Monoclinic ZnCdAs2O7 from first principles

This crystal was modelled from Zn2V2O7 (C2/c) by replacing V by As, then replacing 50% of the Zn by Cd in an ordered pattern.

How was it computed?
r2SCAN: meta-GGA DFT (our DFT code), gave the structure
HSE06: hybrid DFT (our DFT code), relaxed for itself
PBEsol: plane-wave DFT (our DFT code), relaxed for itself

Computing times, on virtual CPUs of a shared Intel Xeon server
Method | k-points | One run
r2SCAN (our DFT code) | 4×4×2 | 3.5 min on 1 CPU
PBEsol (our DFT code) | 4×4×2 | 2.2 min on 1 CPU
MS-PBEl (VASP) | 4×4×2 | not given
r2SCAN+rVV10 (our DFT code) | 4×4×2 | 2.4 min on 1 CPU
HSE06 (our DFT code) | 3×3×2 | 4.3 min on 2 CPUs
HISS+SOC (our DFT code) | 3×3×2 | 6.8 min on 16 CPUs
One run is the wall time to compute the 22-atom cell from scratch, at fixed geometry with those k-points, plus any analysis of its bands, orbitals and charges, which differs between methods. Semilocal runs correct the energies, forces and stresses of HSE06 (our DFT code) and HISS+SOC (our DFT code) for a coarse k-mesh, and a single run's time leaves them out.

The HSE06 k-mesh is coarse, which can put its gap about 0.1 eV off.

Where are the atoms?
Monoclinic, Cc (No. 9), with a = 6.900 Å, b = 8.792 Å, c = 9.595 Å, β = 104.0°
O 4a (0.498, 0.459, 0.254), 4a (0.231, 0.168, 0.606), 4a (0.245, 0.346, 0.388), 4a (0.389, 0.011, 0.862), 4a (0.107, 0.516, 0.139), 4a (0.227, 0.150, 0.114), 4a (0.295, 0.662, 0.398)
As 4a (0.275, 0.504, 0.297), 4a (0.221, 0.012, 0.704)
Zn 4a (0.013, 0.311, 0.495)
Cd 4a (0.000, 0.697, 0.495)

What does the calculation predict?
Property | r2SCAN | HSE06 | PBEsol
Band gap (eV) | 2.62 | 3.89 | 1.83
Formation energy (eV/atom) | −1.442 | −1.352 | −1.306
Volume per atom (Å³) | 12.84 | 13.02 | 12.80
Bulk modulus (GPa) | n/a | n/a | 95
Harmonic-mean electron mass (m_e) | 0.308 | n/a | 0.281

In r2SCAN the gap is direct; the valence edge is mainly O p. The hybrid HISS+SOC in our DFT code disagrees on the band gap, giving 5.13 eV.

What is known of its stability?
At 0 K, r2SCAN finds no imaginary vibration at the zone centre, though PBEsol finds a vibration that is very soft or unstable.